Relaxed structures: NiCuSb2

In NiCuSb2, every Sb atom was replaced by P, As, Pb or Bi. Each began in the structure of NiCuSb2, and the atoms and the lattice relaxed within its symmetry.

NiCuSb2 (P-3m1), relaxed in GAM (VASP):
{"group": "P-3m1", "cell": {"a": 4.134, "c": 5.186}, "sites": [["Cu", "1b", 0, 0, 0.5], ["Ni", "1a", 0, 0, 0], ["Sb", "2d", "1/3", "2/3", 0.2115]]}

NiCuSb2 (P-3m1), relaxed in HISS (our DFT code):
{"group": "P-3m1", "cell": {"a": 4.025, "c": 5.155}, "sites": [["Cu", "1b", 0, 0, 0.5], ["Ni", "1a", 0, 0, 0], ["Sb", "2d", "1/3", "2/3", 0.2171]]}

NiCuP2 (P-3m1), relaxed in PBEsol (our DFT code):
{"group": "P-3m1", "cell": {"a": 3.528, "c": 4.82}, "sites": [["Cu", "1b", 0, 0, 0.5], ["Ni", "1a", 0, 0, 0], ["P", "2d", "1/3", "2/3", 0.2137]]}

NiCuP2 (P-3m1), relaxed in GAM (VASP):
{"group": "P-3m1", "cell": {"a": 3.547, "c": 4.87}, "sites": [["Cu", "1b", 0, 0, 0.5], ["Ni", "1a", 0, 0, 0], ["P", "2d", "1/3", "2/3", 0.1797]]}

NiCuP2 (P-3m1), relaxed in HSE06 (our DFT code):
{"group": "P-3m1", "cell": {"a": 3.537, "c": 4.925}, "sites": [["Cu", "1b", 0, 0, 0.5], ["Ni", "1a", 0, 0, 0], ["P", "2d", "1/3", "2/3", 0.2]]}

NiCuP2 (P-3m1), relaxed in LDA (CP2K):
{"group": "P-3m1", "cell": {"a": 3.506, "c": 4.782}, "sites": [["Cu", "1b", 0, 0, 0.5], ["Ni", "1a", 0, 0, 0], ["P", "2d", "1/3", "2/3", 0.2136]]}

NiCuAs2 (P-3m1), relaxed in PBEsol (our DFT code):
{"group": "P-3m1", "cell": {"a": 3.719, "c": 4.923}, "sites": [["As", "2d", "1/3", "2/3", 0.2215], ["Cu", "1b", 0, 0, 0.5], ["Ni", "1a", 0, 0, 0]]}

NiCuAs2 (P-3m1), relaxed in GAM (VASP):
{"group": "P-3m1", "cell": {"a": 3.819, "c": 5.065}, "sites": [["As", "2d", "1/3", "2/3", 0.1981], ["Cu", "1b", 0, 0, 0.5], ["Ni", "1a", 0, 0, 0]]}

NiCuAs2 (P-3m1), relaxed in HSE06 (our DFT code):
{"group": "P-3m1", "cell": {"a": 3.722, "c": 5.04}, "sites": [["As", "2d", "1/3", "2/3", 0.2095], ["Cu", "1b", 0, 0, 0.5], ["Ni", "1a", 0, 0, 0]]}

NiCuAs2 (P-3m1), relaxed in LDA (CP2K):
{"group": "P-3m1", "cell": {"a": 3.694, "c": 4.876}, "sites": [["As", "2d", "1/3", "2/3", 0.2215], ["Cu", "1b", 0, 0, 0.5], ["Ni", "1a", 0, 0, 0]]}

NiCuPb2 (P-3m1), relaxed in PBEsol (our DFT code):
{"group": "P-3m1", "cell": {"a": 4.157, "c": 5.127}, "sites": [["Cu", "1b", 0, 0, 0.5], ["Ni", "1a", 0, 0, 0], ["Pb", "2d", "1/3", "2/3", 0.2379]]}

NiCuPb2 (P-3m1), relaxed in GAM (VASP):
{"group": "P-3m1", "cell": {"a": 4.388, "c": 5.314}, "sites": [["Cu", "1b", 0, 0, 0.5], ["Ni", "1a", 0, 0, 0], ["Pb", "2d", "1/3", "2/3", 0.2297]]}

NiCuPb2 (P-3m1), relaxed in HSE06 (our DFT code):
{"group": "P-3m1", "cell": {"a": 4.134, "c": 5.305}, "sites": [["Cu", "1b", 0, 0, 0.5], ["Ni", "1a", 0, 0, 0], ["Pb", "2d", "1/3", "2/3", 0.2325]]}

NiCuPb2 (P-3m1), relaxed in LDA (CP2K):
{"group": "P-3m1", "cell": {"a": 4.088, "c": 5.055}, "sites": [["Cu", "1b", 0, 0, 0.5], ["Ni", "1a", 0, 0, 0], ["Pb", "2d", "1/3", "2/3", 0.2371]]}

NiCuBi2 (P-3m1), relaxed in PBEsol (our DFT code):
{"group": "P-3m1", "cell": {"a": 4.223, "c": 5.136}, "sites": [["Bi", "2d", "1/3", "2/3", 0.2323], ["Cu", "1b", 0, 0, 0.5], ["Ni", "1a", 0, 0, 0]]}

NiCuBi2 (P-3m1), relaxed in GAM (VASP):
{"group": "P-3m1", "cell": {"a": 4.395, "c": 5.344}, "sites": [["Bi", "2d", "1/3", "2/3", 0.2199], ["Cu", "1b", 0, 0, 0.5], ["Ni", "1a", 0, 0, 0]]}

NiCuBi2 (P-3m1), relaxed in HISS (our DFT code):
{"group": "P-3m1", "cell": {"a": 4.194, "c": 5.274}, "sites": [["Bi", "2d", "1/3", "2/3", 0.2245], ["Cu", "1b", 0, 0, 0.5], ["Ni", "1a", 0, 0, 0]]}

NiCuBi2 (P-3m1), relaxed in HSE06 (our DFT code):
{"group": "P-3m1", "cell": {"a": 4.216, "c": 5.27}, "sites": [["Bi", "2d", "1/3", "2/3", 0.2265], ["Cu", "1b", 0, 0, 0.5], ["Ni", "1a", 0, 0, 0]]}

NiCuBi2 (P-3m1), relaxed in LDA (CP2K):
{"group": "P-3m1", "cell": {"a": 4.2, "c": 5.086}, "sites": [["Bi", "2d", "1/3", "2/3", 0.2326], ["Cu", "1b", 0, 0, 0.5], ["Ni", "1a", 0, 0, 0]]}

NiCuPb2 (P-3m1), held on the lattice of NiCuSb2, relaxed in r2SCAN (our DFT code):
{"group": "P-3m1", "cell": {"a": 4.064, "c": 5.105}, "sites": [["Cu", "1b", 0, 0, 0.5], ["Ni", "1a", 0, 0, 0], ["Pb", "2d", "1/3", "2/3", 0.2392]]}

NiCuPb2 (P-3m1), held on the lattice of NiCuSb2, relaxed in PBEsol (our DFT code):
{"group": "P-3m1", "cell": {"a": 4.045, "c": 5.042}, "sites": [["Cu", "1b", 0, 0, 0.5], ["Ni", "1a", 0, 0, 0], ["Pb", "2d", "1/3", "2/3", 0.2398]]}

NiCuPb2 (P-3m1), held on the lattice of NiCuSb2, relaxed in GAM (VASP):
{"group": "P-3m1", "cell": {"a": 4.134, "c": 5.189}, "sites": [["Cu", "1b", 0, 0, 0.5], ["Ni", "1a", 0, 0, 0], ["Pb", "2d", "1/3", "2/3", 0.2368]]}

NiCuPb2 (P-3m1), held on the lattice of NiCuSb2, relaxed in HSE06 (our DFT code):
{"group": "P-3m1", "cell": {"a": 4.046, "c": 5.155}, "sites": [["Cu", "1b", 0, 0, 0.5], ["Ni", "1a", 0, 0, 0], ["Pb", "2d", "1/3", "2/3", 0.2353]]}

NiCuPb2 (P-3m1), held on the lattice of NiCuSb2, relaxed in LDA (CP2K):
{"group": "P-3m1", "cell": {"a": 4.031, "c": 5.006}, "sites": [["Cu", "1b", 0, 0, 0.5], ["Ni", "1a", 0, 0, 0], ["Pb", "2d", "1/3", "2/3", 0.2384]]}
